Hexagonal CaMgSi from first principles

CaMgSi was modelled from CaMgSn (P63mc) by replacing Sn by Si.

Method
PBEsol: plane-wave DFT (our DFT code), gave the structure
PET-OMAD-S: machine-learned potential, relaxed for itself

Computing times, on virtual CPUs of a shared Intel Xeon server
Method | k-points | One run
PBEsol (our DFT code) | 9×9×5 | 22 s on 1 CPU
r2SCAN (our DFT code) | 9×9×5 | 41 s on 1 CPU
rMS-RPBEl (VASP) | 9×9×5 | not given
HSE06 (VASP) | 8×8×6 | not given
PET-OMAD-S | n/a | under 1 s on 1 CPU
One run is the wall time to compute the 6-atom cell from scratch, at fixed geometry with those k-points, plus any analysis of its bands, orbitals and charges, which differs between methods. HSE06 (VASP) takes its exact exchange from every second k-point along each axis.

The plasma energy is the unscreened one, from the bands' slopes on the Fermi surface, which was sampled on a fine grid of its own, and not on the k-mesh. It is not the plasmon's energy, which is shifted by transitions between bands. Among metals that have been measured, Drude fits to optical data mostly come within 10% of such values for simple and noble metals. They are up to about 40% lower for transition metals and their compounds, and lower still for strongly correlated ones. The mean over directions is a root mean square. The product ρλ of resistivity and mean free path follows from the Fermi surface alone, which was sampled on a fine grid of its own, and not on the k-mesh. It assumes one mean free path λ for all electrons, and gives neither ρ nor λ by itself. The smaller it is, the less resistivity a thin film's or wire's surfaces add. As a guide to real films it is rough: among metals that have been measured, fits to resistivity against thickness match it for some, and are larger for most, at times tenfold. The mean over directions is a harmonic one.

Structure
data_CaMgSi
_symmetry_space_group_name_H-M 'P63mc'
_symmetry_Int_Tables_number 186
_cell_length_a 4.593
_cell_length_b 4.593
_cell_length_c 7.285
_cell_angle_alpha 90
_cell_angle_beta 90
_cell_angle_gamma 120
loop_
_atom_site_label
_atom_site_fract_x
_atom_site_fract_y
_atom_site_fract_z
Mg1 0.3333 0.6667 0.2169
Ca1 0 0 0.4944
Si1 0.6667 0.3333 0.2902

Properties
Method | Formation energy (eV/atom) | Volume per atom (Å³) | Drude plasma energy (mean over directions), in eV | Resistivity times mean free path, ρλ (mean over directions), in 10⁻¹⁶ Ω m²
PBEsol | −0.397 | 22.18 | 1.51 | 100.7
PET-OMAD-S | −0.403 | 22.20 | n/a | n/a

It has no band gap in PBEsol, and the states at the Fermi level are mainly Si p and Ca d. It has none in HSE06 either.

Experiment
A sample of this composition has been made, with a cell that fits Pnma (quoted by Freccero et al., 2023).

Stability
At 0 K, PBEsol finds no imaginary vibration in a supercell of 108 atoms.